Relaxed structures: Ti5Si4

In Ti5Si4, one Si atom in 16 (site 2 of 2) was replaced by Ge or As. All runs used one cell of 36 atoms, in which the atoms and the lattice relaxed.

Ti5Si4 (P41212), relaxed in r2SCAN+D3(BJ)-ATM:
{"group": "P4_12_12", "cell": {"a": 6.66, "c": 12.105}, "sites": [["Si", "8b", 0.0452, 0.3008, 0.8131], ["Si", "8b", 0.1424, 0.7941, 0.9225], ["Ti", "4a", 0.171, 0.171, 0], ["Ti", "8b", 0.0028, 0.3454, 0.2179], ["Ti", "8b", 0.0041, 0.8508, 0.1218]]}

Ti5Si4 (P41212), relaxed in HSE12s:
{"group": "P4_12_12", "cell": {"a": 6.649, "c": 12.069}, "sites": [["Si", "8b", 0.0451, 0.3006, 0.8137], ["Si", "8b", 0.1425, 0.7948, 0.9224], ["Ti", "4a", 0.1713, 0.1713, 0], ["Ti", "8b", 0.0015, 0.345, 0.2183], ["Ti", "8b", 0.0035, 0.8503, 0.1221]]}

Ge substituting for Si (site 2 of 2) in Ti5Si4 (P41212), 1 in 16, relaxed in r2SCAN:
36
Lattice="6.6928 -0.0015 -0.0003 -0.0015 6.698 -0.0032 -0.0006 -0.0058 12.1628" pbc="T T T"
Ti 1.14 1.164 0.007
Ti 3.35 5.668 0.403
Si 1.328 3.637 0.788
Si 5.316 0.947 0.944
Ti 0.026 5.697 1.494
Ti 3.319 2.346 1.561
Si 4.725 4.297 2.103
Si 2.012 0.302 2.272
Ti 0.013 2.308 2.655
Ti 2.201 4.496 3.04
Ti 4.377 6.674 3.428
Si 6.389 4.678 3.811
Si 2.39 1.97 3.982
Ti 4.343 3.372 4.522
Ti 0.998 6.667 4.595
Si 5.738 1.37 5.139
Si 3.043 5.36 5.311
Ti 1.032 3.365 5.691
Ti 5.548 5.545 6.079
Ti 3.366 1.031 6.471
Si 5.351 3.034 6.841
Si 1.377 5.742 7.02
Ti 6.667 0.999 7.56
Ti 3.377 4.346 7.632
Si 1.971 2.397 8.18
Si 4.685 6.388 8.346
Ti 6.658 4.362 8.702
Ti 4.49 2.196 9.12
Ti 2.336 0.044 9.491
Si 0.302 2.013 9.888
Si 4.301 4.717 10.057
Ti 2.355 3.302 10.612
Ti 5.673 0.039 10.675
Ge 0.952 5.331 11.186
Si 3.645 1.328 11.402
Ti 5.641 3.304 11.781

Ge substituting for Si (site 2 of 2) in Ti5Si4 (P41212), 1 in 16, relaxed in PBEsol:
36
Lattice="6.649 -0.0014 -0.0003 -0.0014 6.6543 -0.0031 -0.0005 -0.0057 12.0894" pbc="T T T"
Ti 1.127 1.148 0.006
Ti 3.326 5.621 0.393
Si 1.312 3.599 0.789
Si 5.281 0.936 0.941
Ti 0.028 5.656 1.484
Ti 3.296 2.327 1.552
Si 4.694 4.265 2.086
Si 2.007 0.286 2.251
Ti 0.013 2.283 2.644
Ti 2.193 4.46 3.022
Ti 4.357 6.631 3.402
Si 6.361 4.64 3.794
Si 2.378 1.957 3.962
Ti 4.318 3.351 4.495
Ti 0.995 6.622 4.566
Si 5.705 1.361 5.105
Si 3.037 5.332 5.272
Ti 1.034 3.343 5.662
Ti 5.518 5.515 6.042
Ti 3.343 1.034 6.427
Si 5.324 3.029 6.807
Si 1.367 5.709 6.981
Ti 6.622 0.996 7.515
Ti 3.355 4.322 7.586
Si 1.958 2.386 8.127
Si 4.647 6.361 8.289
Ti 6.617 4.346 8.657
Ti 4.454 2.188 9.065
Ti 2.31 0.041 9.429
Si 0.286 2.008 9.835
Si 4.269 4.687 10
Ti 2.335 3.28 10.547
Ti 5.633 0.04 10.609
Ge 0.942 5.296 11.118
Si 3.606 1.311 11.326
Ti 5.597 3.284 11.713

Ge substituting for Si (site 2 of 2) in Ti5Si4 (P41212), 1 in 16, relaxed in r2SCAN+D3(BJ)-ATM:
36
Lattice="6.6664 -0.0014 -0.0003 -0.0014 6.6716 -0.0031 -0.0005 -0.0056 12.1156" pbc="T T T"
Ti 1.134 1.157 0.007
Ti 3.336 5.643 0.4
Si 1.322 3.621 0.785
Si 5.293 0.941 0.942
Ti 0.026 5.675 1.487
Ti 3.306 2.337 1.556
Si 4.708 4.278 2.093
Si 2.005 0.299 2.262
Ti 0.013 2.296 2.646
Ti 2.194 4.477 3.029
Ti 4.362 6.649 3.414
Si 6.365 4.658 3.797
Si 2.382 1.96 3.968
Ti 4.326 3.358 4.504
Ti 0.994 6.641 4.578
Si 5.717 1.367 5.118
Si 3.033 5.34 5.29
Ti 1.031 3.351 5.67
Ti 5.528 5.524 6.055
Ti 3.352 1.03 6.445
Si 5.332 3.024 6.815
Si 1.373 5.721 6.994
Ti 6.641 0.995 7.53
Ti 3.363 4.33 7.603
Si 1.961 2.39 8.147
Si 4.666 6.365 8.313
Ti 6.634 4.349 8.67
Ti 4.471 2.189 9.085
Ti 2.324 0.042 9.453
Si 0.299 2.006 9.85
Si 4.283 4.701 10.019
Ti 5.65 0.039 10.634
Ti 2.345 3.29 10.569
Ge 0.947 5.308 11.142
Si 3.628 1.321 11.357
Ti 5.617 3.292 11.736

Ge substituting for Si (site 2 of 2) in Ti5Si4 (P41212), 1 in 16, relaxed in HSE06:
36
Lattice="6.6658 -0.002 0.0002 -0.002 6.6716 -0.0028 0.0004 -0.005 12.0992" pbc="T T T"
Ti 1.135 1.158 0.007
Ti 3.343 5.641 0.396
Si 1.322 3.618 0.791
Si 5.299 0.941 0.942
Ti 0.024 5.671 1.491
Ti 3.309 2.334 1.55
Si 4.702 4.279 2.088
Si 2.006 0.297 2.253
Ti 0.005 2.294 2.646
Ti 2.193 4.478 3.025
Ti 4.364 6.655 3.406
Si 6.367 4.658 3.8
Si 2.381 1.966 3.964
Ti 4.33 3.355 4.502
Ti 0.998 6.644 4.568
Si 5.716 1.361 5.109
Si 3.035 5.34 5.277
Ti 1.034 3.345 5.668
Ti 5.526 5.523 6.048
Ti 3.345 1.033 6.431
Si 5.33 3.025 6.812
Si 1.367 5.721 6.988
Ti 6.644 0.999 7.524
Ti 3.36 4.334 7.588
Si 1.968 2.389 8.135
Si 4.664 6.367 8.296
Ti 6.638 4.349 8.661
Ti 4.472 2.188 9.073
Ti 2.323 0.036 9.437
Si 0.297 2.007 9.844
Si 4.283 4.695 10.008
Ti 5.646 0.037 10.616
Ti 2.342 3.291 10.56
Ge 0.947 5.313 11.126
Si 3.627 1.322 11.336
Ti 5.615 3.3 11.725

Ge substituting for Si (site 2 of 2) in Ti5Si4 (P41212), 1 in 16, relaxed in HSE12s:
36
Lattice="6.6549 -0.002 0.0002 -0.002 6.6609 -0.0027 0.0003 -0.005 12.0802" pbc="T T T"
Ti 1.134 1.157 0.007
Ti 3.341 5.631 0.394
Si 1.32 3.613 0.791
Si 5.289 0.94 0.94
Ti 3.305 2.331 1.548
Ti 0.022 5.663 1.489
Si 4.696 4.272 2.086
Si 2.002 0.298 2.248
Ti 0.002 2.29 2.643
Ti 2.188 4.472 3.02
Ti 4.358 6.647 3.4
Si 6.355 4.651 3.795
Si 2.377 1.962 3.957
Ti 4.322 3.348 4.495
Ti 0.995 6.635 4.561
Si 5.707 1.36 5.102
Si 3.028 5.33 5.268
Ti 1.033 3.337 5.66
Ti 5.516 5.513 6.039
Ti 3.337 1.032 6.42
Si 5.321 3.019 6.802
Si 1.366 5.712 6.976
Ti 6.634 0.997 7.512
Ti 3.353 4.326 7.577
Si 1.963 2.385 8.123
Si 4.657 6.356 8.282
Ti 6.629 4.342 8.648
Ti 4.466 2.183 9.059
Ti 2.319 0.035 9.42
Si 0.298 2.004 9.829
Si 4.276 4.689 9.992
Ti 2.339 3.288 10.543
Ti 5.637 0.035 10.599
Ge 0.945 5.303 11.11
Si 3.622 1.32 11.317
Ti 5.605 3.297 11.708

As substituting for Si (site 2 of 2) in Ti5Si4 (P41212), 1 in 16, relaxed in r2SCAN:
36
Lattice="6.6875 0.0015 -0.0007 0.0015 6.6904 -0.0075 -0.0012 -0.0137 12.1671" pbc="T T T"
Ti 1.146 1.155 -0.001
Ti 3.34 5.663 0.388
Si 1.327 3.6 0.816
Si 5.315 0.939 0.941
Ti 0.037 5.676 1.475
Ti 3.325 2.336 1.563
Si 4.722 4.295 2.097
Si 2.008 0.3 2.276
Ti 0.006 2.291 2.668
Ti 2.202 4.49 3.036
Ti 4.379 6.663 3.421
Si 6.387 4.673 3.804
Si 2.391 1.965 3.985
Ti 4.344 3.369 4.516
Ti 1 6.657 4.593
Si 5.732 1.368 5.143
Si 3.042 5.353 5.31
Ti 1.03 3.362 5.692
Ti 5.546 5.539 6.075
Ti 3.363 1.029 6.472
Si 5.347 3.033 6.84
Si 1.376 5.733 7.017
Ti 6.663 0.999 7.562
Ti 3.373 4.345 7.636
Si 1.967 2.398 8.183
Si 4.686 6.38 8.342
Ti 6.654 4.365 8.714
Ti 4.484 2.193 9.119
Ti 2.336 0.049 9.488
Si 0.298 2.003 9.887
Si 4.298 4.703 10.05
Ti 2.338 3.305 10.616
Ti 5.669 0.026 10.677
As 0.961 5.333 11.187
Si 3.65 1.331 11.401
Ti 5.639 3.294 11.789

As substituting for Si (site 2 of 2) in Ti5Si4 (P41212), 1 in 16, relaxed in PBEsol:
36
Lattice="6.6438 0.0012 -0.0011 0.0012 6.6468 -0.0065 -0.002 -0.0119 12.0911" pbc="T T T"
Ti 3.314 5.617 0.377
Si 1.311 3.564 0.815
Si 5.281 0.93 0.938
Ti 0.038 5.636 1.464
Ti 3.302 2.317 1.553
Si 4.689 4.264 2.08
Si 2.003 0.285 2.255
Ti 0.006 2.269 2.656
Ti 2.193 4.455 3.017
Ti 4.359 6.621 3.395
Si 6.358 4.635 3.786
Si 2.379 1.953 3.964
Ti 4.318 3.35 4.489
Ti 0.995 6.613 4.565
Si 5.698 1.36 5.107
Si 3.035 5.327 5.27
Ti 1.031 3.341 5.662
Ti 5.515 5.51 6.037
Ti 3.339 1.032 6.427
Si 5.32 3.029 6.806
Si 1.366 5.701 6.977
Ti 6.617 0.996 7.515
Ti 3.351 4.32 7.589
Si 1.953 2.387 8.128
Si 4.646 6.353 8.284
Ti 6.614 4.35 8.67
Ti 4.447 2.185 9.062
Ti 2.309 0.045 9.426
Si 0.281 1.998 9.832
Si 4.265 4.673 9.992
Ti 2.318 3.285 10.55
Ti 5.63 0.027 10.609
As 0.949 5.296 11.118
Si 3.613 1.317 11.323
Ti 5.596 3.279 11.718
Ti 1.132 1.126 12.088

As substituting for Si (site 2 of 2) in Ti5Si4 (P41212), 1 in 16, relaxed in r2SCAN+D3(BJ)-ATM:
36
Lattice="6.6611 0.0013 -0.0007 0.0013 6.6639 -0.007 -0.0012 -0.0128 12.1193" pbc="T T T"
Ti 1.14 1.149 -0.001
Ti 3.327 5.637 0.385
Si 1.321 3.585 0.812
Si 5.292 0.934 0.939
Ti 0.036 5.655 1.469
Ti 3.312 2.327 1.557
Si 4.705 4.276 2.088
Si 2.002 0.297 2.267
Ti 0.005 2.28 2.658
Ti 2.195 4.471 3.024
Ti 4.365 6.638 3.407
Si 6.364 4.653 3.79
Si 2.383 1.956 3.971
Ti 4.327 3.356 4.498
Ti 0.995 6.631 4.576
Si 5.711 1.365 5.121
Si 3.032 5.334 5.289
Ti 1.029 3.348 5.671
Ti 5.526 5.519 6.052
Ti 3.348 1.028 6.446
Si 5.328 3.023 6.814
Si 1.372 5.713 6.991
Ti 6.637 0.995 7.531
Ti 3.359 4.327 7.607
Si 1.957 2.39 8.15
Si 4.666 6.357 8.309
Ti 6.629 4.351 8.682
Ti 4.465 2.186 9.084
Ti 2.324 0.048 9.45
Si 0.295 1.997 9.849
Si 4.279 4.687 10.013
Ti 5.647 0.026 10.635
Ti 2.329 3.293 10.574
As 0.954 5.309 11.143
Si 3.633 1.325 11.356
Ti 5.615 3.284 11.743

As substituting for Si (site 2 of 2) in Ti5Si4 (P41212), 1 in 16, relaxed in HSE06:
36
Lattice="6.6581 0.0013 -0.0004 0.0013 6.6608 -0.0071 -0.0007 -0.0129 12.1079" pbc="T T T"
Ti 1.14 1.147 -0.001
Ti 3.327 5.631 0.378
Si 1.322 3.582 0.816
Si 5.296 0.933 0.939
Ti 0.035 5.648 1.47
Ti 3.314 2.322 1.553
Si 4.698 4.275 2.083
Si 2.001 0.295 2.26
Ti 6.658 2.28 2.66
Ti 2.193 4.47 3.021
Ti 4.365 6.641 3.398
Si 6.364 4.651 3.793
Si 2.382 1.96 3.97
Ti 4.33 3.352 4.497
Ti 0.999 6.631 4.569
Si 5.708 1.359 5.116
Si 3.033 5.331 5.278
Ti 1.03 3.341 5.671
Ti 5.523 5.516 6.046
Ti 3.341 1.029 6.435
Si 5.325 3.024 6.814
Si 1.366 5.709 6.985
Ti 6.636 0.999 7.528
Ti 3.356 4.331 7.597
Si 1.963 2.389 8.14
Si 4.665 6.356 8.296
Ti 6.633 4.353 8.682
Ti 4.464 2.185 9.076
Ti 2.32 0.04 9.437
Si 0.293 1.994 9.844
Si 4.277 4.679 10.006
Ti 5.642 0.023 10.622
Ti 2.323 3.294 10.566
As 0.953 5.31 11.133
Si 3.631 1.325 11.34
Ti 5.612 3.288 11.736

As substituting for Si (site 2 of 2) in Ti5Si4 (P41212), 1 in 16, relaxed in HSE12s:
36
Lattice="6.6471 0.0014 -0.0001 0.0014 6.6497 -0.0072 -0.0003 -0.0131 12.0886" pbc="T T T"
Ti 1.138 1.145 -0.001
Ti 3.324 5.619 0.376
Si 1.321 3.578 0.815
Si 5.286 0.932 0.937
Ti 3.31 2.319 1.55
Ti 0.034 5.64 1.468
Si 4.692 4.268 2.081
Si 1.998 0.296 2.255
Ti 6.644 2.276 2.657
Ti 2.189 4.463 3.016
Ti 4.359 6.633 3.391
Si 6.352 4.643 3.788
Si 2.378 1.956 3.962
Ti 4.322 3.344 4.49
Ti 0.997 6.622 4.561
Si 5.698 1.358 5.109
Si 3.027 5.321 5.268
Ti 1.03 3.333 5.663
Ti 5.513 5.506 6.037
Ti 3.333 1.028 6.424
Si 5.316 3.018 6.804
Si 1.364 5.7 6.973
Ti 6.627 0.997 7.517
Ti 3.349 4.323 7.585
Si 1.959 2.385 8.129
Si 4.658 6.344 8.282
Ti 6.624 4.346 8.669
Ti 4.457 2.181 9.061
Ti 2.315 0.037 9.421
Si 0.294 1.99 9.829
Si 4.27 4.673 9.989
Ti 2.32 3.29 10.55
Ti 5.634 0.021 10.605
As 0.952 5.3 11.117
Si 3.626 1.323 11.321
Ti 5.602 3.285 11.718
